Relaxed structures: CaPdAs

In CaPdAs, a fraction x of the As atoms was replaced by P. Every composition used one cell of 12 atoms with 4 of these sites, and the atoms and the lattice relaxed.

CaPdAs (Amm2), relaxed in r2SCAN (VASP) (doubtful: the k-mesh, or the interpolation on it, may be too coarse):
{"group": "Amm2", "cell": {"a": 4.118, "b": 4.238, "c": 7.346}, "sites": [["As", "2b", 0.5, 0, 0.3335], ["Ca", "2a", 0, 0, 0.9999], ["Pd", "2b", 0.5, 0, 0.6666]]}

CaPdAs (Amm2), relaxed in PBEsol (VASP) (doubtful: the k-mesh, or the interpolation on it, may be too coarse):
{"group": "Amm2", "cell": {"a": 4.034, "b": 4.222, "c": 7.314}, "sites": [["As", "2b", 0.5, 0, 0.3334], ["Ca", "2a", 0, 0, 0.9999], ["Pd", "2b", 0.5, 0, 0.6667]]}

Ca4Pd4As3P (Fmm2), relaxed in PBEsol (VASP) (doubtful: the k-mesh, or the interpolation on it, may be too coarse):
{"group": "Fmm2", "cell": {"a": 8.123, "b": 8.35, "c": 14.468}, "sites": [["As", "4a", 0, 0, 0.9155], ["As", "8c", 0, 0.2478, 0.6673], ["Ca", "8b", 0.25, 0.25, 0.499], ["Ca", "8d", 0.249, 0, 0.2509], ["P", "4a", 0, 0, 0.4167], ["Pd", "4a", 0, 0, 0.0834], ["Pd", "4a", 0, 0, 0.5774], ["Pd", "8c", 0, 0.2412, 0.3362]]}

Ca2Pd2AsP (Cm), relaxed in r2SCAN (VASP) (doubtful: the k-mesh, or the interpolation on it, may be too coarse):
{"group": "Cm", "cell": {"a": 8.315, "b": 8.276, "c": 4.152, "beta": 119.92}, "sites": [["As", "2a", 0.4142, 0, 0.6644], ["Ca", "4b", 0.2494, 0.2502, 0.9992], ["P", "2a", 0.4196, 0.5, 0.67], ["Pd", "2a", 0.0719, 0, 0.3219], ["Pd", "2a", 0.0955, 0.5, 0.3453]]}

Ca2Pd2AsP (Cm), relaxed in PBEsol (VASP) (doubtful: the k-mesh, or the interpolation on it, may be too coarse):
{"group": "Cm", "cell": {"a": 8.267, "b": 8.152, "c": 4.128, "beta": 119.93}, "sites": [["As", "2a", 0.4141, 0, 0.6644], ["Ca", "4b", 0.2494, 0.2502, 0.9992], ["P", "2a", 0.4197, 0.5, 0.67], ["Pd", "2a", 0.0721, 0, 0.322], ["Pd", "2a", 0.0954, 0.5, 0.3452]]}

Ca4Pd4AsP3 (Fmm2), relaxed in PBEsol (VASP) (doubtful: the k-mesh, or the interpolation on it, may be too coarse):
{"group": "Fmm2", "cell": {"a": 8.17, "b": 8.171, "c": 14.19}, "sites": [["As", "4a", 0, 0, 0.4166], ["Ca", "8b", 0.25, 0.25, 0.0009], ["Ca", "8d", 0.2494, 0, 0.2488], ["P", "4a", 0, 0, 0.9185], ["P", "8c", 0, 0.2479, 0.1662], ["Pd", "4a", 0, 0, 0.0833], ["Pd", "4a", 0, 0, 0.5887], ["Pd", "8c", 0, 0.241, 0.8305]]}

CaPdP (Amm2), relaxed in r2SCAN (VASP) (doubtful: the k-mesh, or the interpolation on it, may be too coarse):
{"group": "Amm2", "cell": {"a": 4.145, "b": 4.074, "c": 7.061}, "sites": [["Ca", "2a", 0, 0, 0.9999], ["P", "2b", 0.5, 0, 0.3335], ["Pd", "2b", 0.5, 0, 0.6666]]}

CaPdP (Amm2), relaxed in PBEsol (VASP) (doubtful: the k-mesh, or the interpolation on it, may be too coarse):
{"group": "Amm2", "cell": {"a": 4.092, "b": 4.047, "c": 7.019}, "sites": [["Ca", "2a", 0, 0, 0.9998], ["P", "2b", 0.5, 0, 0.3336], ["Pd", "2b", 0.5, 0, 0.6666]]}
